Relaxed structures: Sn5S6Se4

One point defect at a time was put into Sn5S6Se4: S vacancy (site 5 of 6); S-on-Se antisite (site 2 of 4). The perfect cell has 45 atoms. Its lattice was held, and the atoms relaxed.

A neutral S vacancy (site 5 of 6) in Sn5S6Se4 (P3m1), 45-atom cell, relaxed in r2SCAN+D3(BJ):
44
Lattice="5.5899 -3.2273 0 5.5899 3.2273 0 0 0 30.2881" pbc="T T T"
S 5.588 -1.311 1.394
S 3.734 1.916 1.394
S 7.456 1.94 1.406
S 5.593 0.949 4.36
S 9.319 0.949 4.36
S 1.866 0.951 4.36
Sn 3.73 -0.121 5.808
Sn 7.456 -0.121 5.809
Sn 5.593 3.107 5.808
Se 5.592 -1.191 7.405
Se 3.73 2.036 7.405
Se 7.456 2.037 7.404
S 3.729 -2.12 10.471
S 7.456 -2.12 10.471
S 5.593 1.108 10.471
Sn 5.593 -3.189 11.92
Sn 3.73 0.038 11.92
Sn 7.456 0.038 11.92
Se 1.866 -1.032 13.518
Se 5.592 -1.032 13.518
Se 9.32 -1.032 13.518
Se 3.73 -1.96 16.678
Se 7.456 -1.961 16.67
Se 5.592 1.267 16.678
Sn 5.593 -3.029 18.283
Sn 3.729 0.198 18.283
Sn 7.456 0.192 18.283
Se 1.866 -0.868 19.881
Se 5.599 -0.877 19.887
Se 9.313 -0.877 19.887
S 3.611 -1.921 22.866
S 5.711 1.306 22.866
S 7.456 -1.945 23.329
Sn 5.341 -3.038 24.183
Sn 3.981 0.189 24.183
Sn 7.456 0.193 24.998
S 5.207 -1.189 25.89
S 4.115 2.038 25.89
S 1.866 0.846 28.792
S 5.615 0.841 28.816
S 9.297 0.841 28.816
Sn 3.725 -0.232 30.242
Sn 5.597 2.995 30.242
Sn 7.456 -0.228 30.27

A neutral S vacancy (site 5 of 6) in Sn5S6Se4 (P3m1), 45-atom cell, relaxed in rVV10:
44
Lattice="5.7266 -3.3062 0 5.7266 3.3062 0 0 0 29.6175" pbc="T T T"
Sn 7.638 -0.226 0.008
S 5.72 -1.339 1.432
S 3.83 1.967 1.432
S 7.638 2.005 1.452
S 1.912 0.984 4.188
S 5.731 0.978 4.187
S 9.546 0.978 4.187
Sn 3.821 -0.113 5.662
Sn 7.638 -0.114 5.667
Sn 5.729 3.194 5.662
Se 5.728 -1.208 7.296
Se 3.823 2.098 7.296
Se 7.638 2.101 7.294
S 3.82 -2.192 10.157
S 7.638 -2.192 10.158
S 5.73 1.114 10.157
Sn 5.729 -3.285 11.636
Sn 3.821 0.021 11.636
Sn 7.638 0.022 11.637
Se 1.912 -1.071 13.273
Se 5.729 -1.07 13.272
Se 9.548 -1.07 13.272
Se 3.822 -2.006 16.239
Se 7.638 -2.008 16.228
Se 5.728 1.301 16.239
Sn 5.73 -3.096 17.885
Sn 3.82 0.21 17.885
Sn 7.638 0.202 17.883
Se 1.912 -0.875 19.517
Se 5.742 -0.889 19.528
Se 9.535 -0.889 19.528
S 3.695 -1.973 22.324
S 5.855 1.333 22.324
S 7.638 -2.004 22.769
Sn 5.475 -3.11 23.653
Sn 4.075 0.196 23.653
Sn 7.638 0.17 24.493
S 5.336 -1.22 25.39
S 4.214 2.087 25.39
S 1.912 0.87 28.1
S 5.769 0.864 28.136
S 9.507 0.864 28.136
Sn 3.812 -0.233 29.581
Sn 5.738 3.073 29.581

A neutral S-on-Se antisite (site 2 of 4) in Sn5S6Se4 (P3m1), 45-atom cell, relaxed in r2SCAN+D3(BJ):
{"group": "P31m", "cell": {"a": 6.455, "c": 30.288}, "sites": [["S", "1a", 0, 0, 0.0471], ["S", "1a", 0, 0, 0.443], ["S", "1a", 0, 0, 0.8532], ["S", "2b", "1/3", "2/3", 0.0471], ["S", "2b", "1/3", "2/3", 0.8532], ["S", "3c", 0, "1/3", 0.9521], ["S", "3c", 0, 0.3333, 0.1454], ["S", "3c", 0, 0.3333, 0.7582], ["S", "3c", 0, 0.3343, 0.3476], ["Se", "1a", 0, 0, 0.2459], ["Se", "1a", 0, 0, 0.6564], ["Se", "2b", "1/3", "2/3", 0.2459], ["Se", "2b", "1/3", "2/3", 0.448], ["Se", "2b", "1/3", "2/3", 0.6564], ["Se", "3c", 0, 0.3327, 0.5504], ["Sn", "3c", 0, 0.6666, 0.6034], ["Sn", "3c", 0, 0.6667, 0.8058], ["Sn", "3c", 0, 0.6667, 0.9997], ["Sn", "3c", 0, 0.6667, 0.1932], ["Sn", "3c", 0, 0.6701, 0.3953]]}

A neutral S-on-Se antisite (site 2 of 4) in Sn5S6Se4 (P3m1), 45-atom cell, relaxed in rVV10:
{"group": "P31m", "cell": {"a": 6.612, "c": 29.618}, "sites": [["S", "1a", 0, 0, 0.1442], ["S", "1a", 0, 0, 0.5554], ["S", "1a", 0, 0, 0.9511], ["S", "2b", "1/3", "2/3", 0.1442], ["S", "2b", "1/3", "2/3", 0.9511], ["S", "3c", 0, 0.6661, 0.6549], ["S", "3c", 0, 0.6666, 0.8574], ["S", "3c", 0, 0.6666, 0.2432], ["S", "3c", 0, 0.6667, 0.05], ["Se", "1a", 0, 0, 0.3406], ["Se", "1a", 0, 0, 0.7524], ["Se", "2b", "1/3", "2/3", 0.3407], ["Se", "2b", "1/3", "2/3", 0.5499], ["Se", "2b", "1/3", "2/3", 0.7524], ["Se", "3c", 0, 0.6677, 0.4517], ["Sn", "3c", 0, 0.3293, 0.6051], ["Sn", "3c", 0, 0.3333, 0.8076], ["Sn", "3c", 0, 0.3333, 0.0005], ["Sn", "3c", 0, 0.3334, 0.1935], ["Sn", "3c", 0, 0.3334, 0.3961]]}
